Relaxed structures: Ta7V6

Films of Ta7V6 with (10-11) faces were cut to different thicknesses. Each has the bulk's composition, and bare surfaces. The in-plane lattice was held at the bulk's, and all atoms relaxed.

Ta7V6 (R-3m), relaxed in PBEsol:
{"group": "R-3m", "cell": {"a": 5.012, "c": 28.099}, "sites": [["Ta", "3a", 0, 0, 0], ["Ta", "6c", 0, 0, 0.1673], ["Ta", "6c", 0, 0, 0.3518], ["Ta", "6c", 0, 0, 0.4546], ["V", "18h", 0.0061, 0.503, 0.4096]]}

Ta7V6 (R-3m), relaxed in r2SCAN+rVV10:
{"group": "R-3m", "cell": {"a": 5.041, "c": 28.122}, "sites": [["Ta", "3a", 0, 0, 0], ["Ta", "6c", 0, 0, 0.1674], ["Ta", "6c", 0, 0, 0.3519], ["Ta", "6c", 0, 0, 0.4548], ["V", "18h", 0.006, 0.503, 0.4095]]}

The (10-11) surface of Ta7V6 (R-3m), 4.3 Å film, relaxed in r2SCAN:
13
Lattice="9.8419 -0.0117 0 -1.292 4.8863 0 0 0 16.9001" pbc="T T F"
V 6.665 1.762 6.873
Ta 4.74 3.867 6.959
Ta 7.507 4.599 7.191
V 1.312 1.538 7.75
V 0.609 4.198 7.75
Ta 4.255 1.125 7.886
Ta 8.553 2.261 8.45
Ta 3.009 3.41 9.015
V 6.655 0.337 9.151
V 5.952 2.997 9.151
Ta 8.307 4.81 9.709
Ta 2.524 0.667 9.941
V 0.599 2.772 10.027

The (10-11) surface of Ta7V6 (R-3m), 4.3 Å film, relaxed in PBEsol:
13
Lattice="9.8032 0 0 -1.2811 4.8454 0 0 0 16.9001" pbc="T T F"
V 6.634 1.754 6.896
Ta 4.74 3.845 6.973
Ta 7.472 4.568 7.201
V 1.304 1.523 7.737
V 0.605 4.166 7.737
Ta 4.255 1.125 7.897
Ta 8.522 2.253 8.45
Ta 2.986 3.382 9.003
V 6.636 0.341 9.163
V 5.937 2.984 9.163
Ta 8.291 4.784 9.699
Ta 2.501 0.661 9.928
V 0.607 2.752 10.005

The (10-11) surface of Ta7V6 (R-3m), 4.3 Å film, relaxed in r2SCAN+rVV10:
13
Lattice="9.8154 -0.0117 0 -1.2885 4.8731 0 0 0 16.9001" pbc="T T F"
V 6.646 1.757 6.867
Ta 4.722 3.855 6.955
Ta 7.483 4.585 7.19
V 1.308 1.536 7.749
V 0.607 4.184 7.749
Ta 4.242 1.122 7.881
Ta 8.53 2.255 8.45
Ta 3.002 3.401 9.019
V 6.637 0.338 9.152
V 5.937 2.987 9.152
Ta 8.289 4.798 9.71
Ta 2.523 0.667 9.945
V 0.599 2.765 10.033

The (10-11) surface of Ta7V6 (R-3m), 8.6 Å film, relaxed in r2SCAN:
26
Lattice="9.8419 -0.0117 0 -1.292 4.8863 0 0 0 21.1897" pbc="T T F"
V 6.562 1.735 6.691
Ta 4.627 3.837 6.823
Ta 7.364 4.561 7.088
Ta 4.223 1.117 7.909
V 1.287 1.452 7.911
V 0.545 4.26 7.911
Ta 8.565 2.265 8.288
V 6.732 0.46 8.956
V 6.079 2.927 8.956
Ta 3.266 3.478 9.253
Ta 8.135 4.765 9.921
V 0.542 2.757 10.06
Ta 2.378 0.629 10.345
Ta 4.89 1.293 10.845
V 5.433 4.05 11.13
Ta 7.682 2.031 11.268
Ta 2.709 3.33 11.937
V 0.535 1.462 12.234
V -0.104 3.88 12.234
Ta 7.252 4.531 12.902
V 5.98 0.469 13.279
Ta 3.044 0.805 13.281
V 5.43 2.548 13.279
Ta 8.453 2.235 14.102
Ta 1.348 2.97 14.367
V 0.705 0.186 14.499

The (10-11) surface of Ta7V6 (R-3m), 8.6 Å film, relaxed in PBEsol:
26
Lattice="9.8032 0 0 -1.2811 4.8454 0 0 0 21.1897" pbc="T T F"
V 6.533 1.727 6.722
Ta 4.617 3.813 6.867
Ta 7.342 4.533 7.125
Ta 4.208 1.113 7.935
V 1.268 1.416 7.939
V 0.522 4.241 7.939
Ta 8.529 2.255 8.298
V 6.706 0.463 8.984
V 6.059 2.912 8.984
Ta 3.249 3.451 9.262
Ta 8.105 4.735 9.934
V 0.535 2.734 10.067
Ta 2.372 0.627 10.355
Ta 4.869 1.287 10.835
V 5.425 4.026 11.123
Ta 7.658 2.025 11.256
Ta 2.711 3.309 11.928
V 0.535 1.452 12.205
V -0.099 3.848 12.205
Ta 7.234 4.505 12.892
V 5.973 0.498 13.25
Ta 3.033 0.802 13.254
V 5.438 2.519 13.25
Ta 8.421 2.227 14.064
Ta 1.343 2.947 14.322
V 0.708 0.187 14.468

The (10-11) surface of Ta7V6 (R-3m), 8.6 Å film, relaxed in r2SCAN+rVV10:
26
Lattice="9.8154 -0.0117 0 -1.2885 4.8731 0 0 0 21.1897" pbc="T T F"
V 6.549 1.732 6.692
Ta 4.611 3.826 6.826
Ta 7.349 4.55 7.09
Ta 4.206 1.112 7.91
V 1.291 1.468 7.918
V 0.559 4.235 7.918
Ta 8.547 2.26 8.297
V 6.715 0.46 8.957
V 6.064 2.919 8.957
Ta 3.257 3.468 9.255
Ta 8.116 4.753 9.923
V 0.543 2.751 10.066
Ta 2.373 0.627 10.346
Ta 4.875 1.289 10.844
V 5.416 4.039 11.123
Ta 7.659 2.025 11.267
Ta 2.703 3.321 11.934
V 0.533 1.457 12.233
V -0.105 3.87 12.233
Ta 7.228 4.518 12.892
V 5.957 0.448 13.272
Ta 3.042 0.804 13.28
V 5.4 2.555 13.272
Ta 8.426 2.228 14.1
Ta 1.348 2.963 14.364
V 0.699 0.185 14.498

The (10-11) surface of Ta7V6 (R-3m), 12.9 Å film, relaxed in r2SCAN:
39
Lattice="9.8419 -0.0117 0 -1.292 4.8863 0 0 0 25.4792" pbc="T T F"
V 6.552 1.732 6.649
Ta 4.602 3.831 6.81
Ta 7.356 4.559 7.038
Ta 4.21 1.113 7.916
V 1.327 1.487 7.942
V 0.597 4.25 7.942
Ta 8.589 2.271 8.238
V 6.736 0.467 8.903
V 6.087 2.923 8.903
Ta 3.251 3.474 9.274
Ta 8.175 4.775 9.849
V 0.542 2.757 10.09
Ta 2.398 0.634 10.401
Ta 4.877 1.289 10.85
V 5.455 4.056 11.01
Ta 7.662 2.026 11.179
Ta 2.757 3.343 12.035
V 0.534 1.478 12.27
V -0.097 3.865 12.27
Ta 7.264 4.535 12.74
V 6.076 0.33 13.209
V 5.445 2.716 13.209
Ta 3.222 0.852 13.444
Ta 8.158 2.157 14.3
V 0.524 0.139 14.469
Ta 1.102 2.905 14.629
Ta 3.581 3.561 15.078
V 5.436 1.437 15.389
Ta 6.353 4.294 15.63
Ta 2.727 0.721 16.205
V -0.109 1.271 16.576
V -0.758 3.727 16.576
Ta 7.232 1.912 17.241
V 4.651 2.708 17.538
V 4.09 4.831 17.538
Ta 1.768 3.081 17.563
Ta 7.173 4.51 18.442
Ta 1.376 0.364 18.669
V -0.574 2.462 18.83

The (10-11) surface of Ta7V6 (R-3m), 12.9 Å film, relaxed in PBEsol:
39
Lattice="9.8032 0 0 -1.2811 4.8454 0 0 0 25.4792" pbc="T T F"
V 6.536 1.728 6.699
Ta 4.598 3.808 6.868
Ta 7.346 4.534 7.096
Ta 4.197 1.11 7.955
V 1.32 1.459 7.977
V 0.587 4.23 7.977
Ta 8.558 2.263 8.273
V 6.711 0.47 8.944
V 6.066 2.908 8.944
Ta 3.227 3.445 9.297
Ta 8.146 4.746 9.88
V 0.535 2.734 10.116
Ta 2.382 0.63 10.419
Ta 4.855 1.284 10.866
V 5.429 4.028 11.019
Ta 7.638 2.02 11.194
Ta 2.754 3.32 12.038
V 0.532 1.469 12.277
V -0.093 3.832 12.277
Ta 7.241 4.507 12.74
V 6.053 0.336 13.202
V 5.428 2.699 13.202
Ta 3.206 0.848 13.441
Ta 8.125 2.148 14.285
V 0.531 0.14 14.46
Ta 1.104 2.884 14.613
Ta 3.578 3.538 15.06
V 5.425 1.434 15.363
Ta 6.336 4.267 15.599
Ta 2.733 0.723 16.182
V -0.107 1.26 16.535
V -0.751 3.698 16.535
Ta 7.205 1.905 17.206
V 4.64 2.709 17.503
Ta 1.763 3.058 17.524
V 4.092 4.784 17.503
Ta 7.136 4.479 18.383
Ta 1.361 0.36 18.611
V -0.576 2.44 18.781

The (10-11) surface of Ta7V6 (R-3m), 12.9 Å film, relaxed in r2SCAN+rVV10:
39
Lattice="9.8154 -0.0117 0 -1.2885 4.8731 0 0 0 25.4792" pbc="T T F"
V 6.536 1.728 6.655
Ta 4.586 3.819 6.819
Ta 7.339 4.547 7.047
Ta 4.195 1.109 7.924
V 1.324 1.489 7.947
V 0.599 4.233 7.947
Ta 8.567 2.265 8.249
V 6.718 0.466 8.912
V 6.07 2.915 8.912
Ta 3.239 3.463 9.282
Ta 8.153 4.763 9.857
V 0.54 2.75 10.099
Ta 2.391 0.632 10.404
Ta 4.862 1.285 10.854
V 5.438 4.045 11.013
Ta 7.642 2.021 11.183
Ta 2.748 3.334 12.037
V 0.532 1.474 12.273
V -0.097 3.855 12.273
Ta 7.245 4.522 12.74
V 6.06 0.329 13.206
V 5.43 2.709 13.206
Ta 3.214 0.85 13.443
Ta 8.136 2.151 14.296
V 0.524 0.139 14.466
Ta 1.101 2.898 14.625
Ta 3.571 3.551 15.075
V 5.422 1.434 15.381
Ta 6.336 4.282 15.622
Ta 2.723 0.72 16.197
V -0.108 1.268 16.568
V -0.755 3.717 16.568
Ta 7.21 1.906 17.23
V 4.638 2.694 17.532
V 4.075 4.824 17.532
Ta 1.767 3.074 17.555
Ta 7.151 4.498 18.432
Ta 1.377 0.364 18.66
V -0.573 2.455 18.825
